Relaxed structures: Ga3AlN4

In Ga3AlN4, every Al atom was replaced by In or Sb. Each began in the structure of Ga3AlN4, and the atoms and the lattice relaxed within its symmetry.

Ga3InN4 (P-43m), relaxed in PBEsol (VASP):
{"group": "P-43m", "cell": {"a": 4.62}, "sites": [["Ga", "3c", 0, 0.5, 0.5], ["In", "1a", 0, 0, 0], ["N", "4e", 0.2645, 0.2645, 0.2645]]}

Ga3SbN4 (P-43m), held on the lattice of Ga3AlN4, relaxed in PBEsol (VASP):
{"group": "P-43m", "cell": {"a": 4.466}, "sites": [["Ga", "3c", 0, 0.5, 0.5], ["N", "4e", 0.2707, 0.2707, 0.2707], ["Sb", "1a", 0, 0, 0]]}
